Relaxed structures: Rh2CdSn

Hydrostatic pressure was applied to Rh2CdSn. The atoms and the lattice relaxed at each pressure.

Rh2CdSn (Fm-3m), at 2.5 GPa, relaxed in PBEsol (VASP):
{"group": "Fm-3m", "cell": {"a": 6.335}, "sites": [["Cd", "4a", 0, 0, 0], ["Rh", "8c", 0.25, 0.25, 0.25], ["Sn", "4b", 0, 0, 0.5]]}

Rh2CdSn (Fm-3m), at 5 GPa, relaxed in PBEsol (VASP):
{"group": "Fm-3m", "cell": {"a": 6.309}, "sites": [["Cd", "4a", 0, 0, 0], ["Rh", "8c", 0.25, 0.25, 0.25], ["Sn", "4b", 0, 0, 0.5]]}

Rh2CdSn (Fm-3m), at 7.5 GPa, relaxed in PBEsol (VASP):
{"group": "Fm-3m", "cell": {"a": 6.284}, "sites": [["Cd", "4a", 0, 0, 0], ["Rh", "8c", 0.25, 0.25, 0.25], ["Sn", "4b", 0, 0, 0.5]]}
